Relaxed structures: In2GaAlSb2P2

In In2GaAlSb2P2, every Ga atom was replaced by B, Ti or Au. Each began in the structure of In2GaAlSb2P2, and the atoms and the lattice relaxed within its symmetry.

In2BAlSb2P2 (P1), relaxed in PBEsol:
8
Lattice="-2.9351 2.805 5.568 2.8757 -2.9831 5.6287 2.9373 2.9857 -5.6578" pbc="T T T"
P 4.218 1.183 -1.59
In 2.831 2.664 -0.06
P 1.15 1.595 1.527
In 2.713 -0.054 2.784
B 0.23 2.84 2.756
Sb -1.274 1.704 4.094
Al 2.812 -2.746 5.631
Sb 1.736 1.151 7.044

In2TiAlSb2P2 (P1), spin-polarized, relaxed in PBEsol:
8
Lattice="-3.0307 2.9977 6.0522 2.9714 -3.0006 6.0227 3.032 3.0018 -6.0531" pbc="T T T"
P 4.516 1.366 -1.471
In 2.973 2.841 -0.028
P 1.351 1.495 1.45
In 2.74 -0.035 2.996
Ti 0.288 2.971 3.027
Sb -1.545 1.667 4.478
Al 2.951 -2.802 6.034
Sb 1.618 1.493 7.587

In2AuAlSb2P2 (P1), relaxed in PBEsol:
8
Lattice="-3.3046 3.4203 5.9089 3.2866 -2.2885 5.3353 3.2521 2.231 -5.3383" pbc="T T T"
P 4.792 1.019 -1.064
Al 0.064 0.165 0.15
P 1.421 1.637 1.355
In 2.976 0.221 2.761
Au 0.711 2.974 3.164
Sb -1.923 2.172 4.153
In 0.097 0.549 5.404
Sb 1.555 1.917 7.416

In2AuAlSb2P2 (P1), held on the lattice of In2GaAlSb2P2, relaxed in r2SCAN:
8
Lattice="-3.0461 2.9846 5.9487 2.9814 -3.0453 5.9467 3.0464 3.0455 -5.9793" pbc="T T T"
P 4.501 1.438 -1.45
In 2.95 2.848 -0.004
P 1.337 1.447 1.408
In 2.751 -0.041 2.955
Au 0.382 2.96 2.964
Sb -1.531 1.667 4.413
Al 2.924 -2.831 5.919
Sb 1.627 1.438 7.458

In2AuAlSb2P2 (P1), held on the lattice of In2GaAlSb2P2, relaxed in PBEsol:
8
Lattice="-3.0313 2.9719 5.9231 2.9699 -3.031 5.9219 3.0316 3.0313 -5.9528" pbc="T T T"
P 4.47 1.437 -1.45
In 2.928 2.837 0.001
P 1.331 1.439 1.411
In 2.744 -0.042 2.943
Au 0.385 2.947 2.951
Sb -1.513 1.666 4.387
Al 2.906 -2.818 5.891
Sb 1.63 1.422 7.434
